Tetragonal Sc4PdGa3 from first principles

The starting structure is a calculated one from the Alexandria database (agm005946372).

Structure relaxed by r2SCAN in our DFT code. Also run on that structure: the hybrid HSE06 (our DFT code). Relaxed separately: PBEsol (our DFT code) and the machine-learned potential PET-OMat-S.

Computing times, on virtual CPUs of a shared AMD EPYC server
Method | k-points | One run
r2SCAN (our DFT code) | 12×12×3 | 59 s on 1 CPU
r2SCAN (VASP) | 12×12×3 | not given
PBEsol (our DFT code) | 12×12×3 | 30 s on 1 CPU
r2SCAN+SOC (our DFT code) | 12×12×3 | 79 s on 2 CPUs
HSE06 (our DFT code) | 11×11×3 | 37 s on 8 CPUs
HSE12 (our DFT code) | 11×11×3 | 36 s on 8 CPUs
PET-OMat-S | n/a | under 1 s on 1 CPU
One run is the wall time to compute the 8-atom cell from scratch, at fixed geometry with those k-points, plus any analysis of its bands, orbitals and charges, which differs between methods.

HSE06 tends to make a metal's bands too wide and its moments too large, so a GGA is often nearer to measurement. The density of states is a broadened average over interpolated bands, and can be 20% or more from the value at the Fermi level itself.

The crystal is tetragonal (P4/mmm). Its primitive cell in fractional coordinates:
a, b, c = 3.337, 3.337, 13.263 Å; α, β, γ = 90°, 90°, 90°
Sc 0 0 0.121
Sc 0 0 0.879
Sc 0 0 0.3736
Sc 0 0 0.6264
Ga 0.5 0.5 0.5
Ga 0.5 0.5 0.2469
Ga 0.5 0.5 0.7531
Pd 0.5 0.5 0

At 0 K, PBEsol finds no imaginary vibration at the zone centre.

Property | r2SCAN | HSE06 | PBEsol | PET-OMat-S
Formation energy (eV/atom) | −0.735 | n/a | −0.715 | −0.671
Volume per atom (Å³) | 18.47 | n/a | 17.97 | 18.79
Bulk modulus (GPa) | n/a | n/a | 93 | 83
Density of states at E_F (states/eV per atom) | 0.39 | 0.31 | 0.45 | n/a
Shear modulus (GPa) | n/a | n/a | 38 | 34
Debye temperature from elasticity (K) | n/a | n/a | 326 | 311
Highest phonon at Γ (cm⁻¹) | n/a | n/a | 254 | 246

It has no band gap in r2SCAN, and the states at the Fermi level are mainly Sc d. It has none in HSE06 or HSE12 either.